Relaxed structures: Ni3Sn3Sb

Biaxial strain was applied to Ni3Sn3Sb in the (100) plane. Positive strain is tensile. Indices refer to the conventional cell of the ordered crystal (Cm). The atoms and the rest of the lattice relaxed, so that the only stress is the imposed one.

Ni3Sn3Sb (Cm), +0.5% biaxial strain in the (100) plane, relaxed in PBE (VASP):
{"group": "Cm", "cell": {"a": 12.245, "b": 4.112, "c": 5.35, "beta": 105.46}, "sites": [["Ni", "2a", 0.2178, 0, 0.3399], ["Ni", "2a", 0.2843, 0.5, 0.665], ["Ni", "2a", 0.4983, 0.5, 0.9974], ["Sb", "2a", 0.4276, 0, 0.6859], ["Sn", "2a", 0.0729, 0.5, 0.3103], ["Sn", "2a", 0.172, 0, 0.8155], ["Sn", "2a", 0.3271, 0.5, 0.1861]]}

Ni3Sn3Sb (Cm), +1% biaxial strain in the (100) plane, relaxed in PBE (VASP):
{"group": "Cm", "cell": {"a": 12.203, "b": 4.133, "c": 5.376, "beta": 105.75}, "sites": [["Ni", "2a", 0.218, 0, 0.3395], ["Ni", "2a", 0.2841, 0.5, 0.6652], ["Ni", "2a", 0.4984, 0.5, 0.9976], ["Sb", "2a", 0.4276, 0, 0.686], ["Sn", "2a", 0.0727, 0.5, 0.3103], ["Sn", "2a", 0.1722, 0, 0.815], ["Sn", "2a", 0.327, 0.5, 0.1863]]}

Ni3Sn3Sb (Cm), +1.5% biaxial strain in the (100) plane, relaxed in PBE (VASP):
{"group": "Cm", "cell": {"a": 12.163, "b": 4.153, "c": 5.403, "beta": 106.04}, "sites": [["Ni", "2a", 0.2182, 0, 0.3391], ["Ni", "2a", 0.2838, 0.5, 0.6654], ["Ni", "2a", 0.4985, 0.5, 0.9978], ["Sb", "2a", 0.4276, 0, 0.6861], ["Sn", "2a", 0.0725, 0.5, 0.3103], ["Sn", "2a", 0.1725, 0, 0.8147], ["Sn", "2a", 0.3269, 0.5, 0.1866]]}

Ni3Sn3Sb (Cm), +1.5% biaxial strain in the (100) plane, other dimensions held, relaxed in PBE (VASP):
{"group": "Cm", "cell": {"a": 12.3, "b": 4.153, "c": 5.403, "beta": 105.34}, "sites": [["Ni", "2a", 0.2183, 0, 0.3404], ["Ni", "2a", 0.284, 0.5, 0.6649], ["Ni", "2a", 0.4982, 0.5, 0.9972], ["Sb", "2a", 0.4271, 0, 0.6861], ["Sn", "2a", 0.0733, 0.5, 0.3098], ["Sn", "2a", 0.1724, 0, 0.816], ["Sn", "2a", 0.3268, 0.5, 0.1856]]}
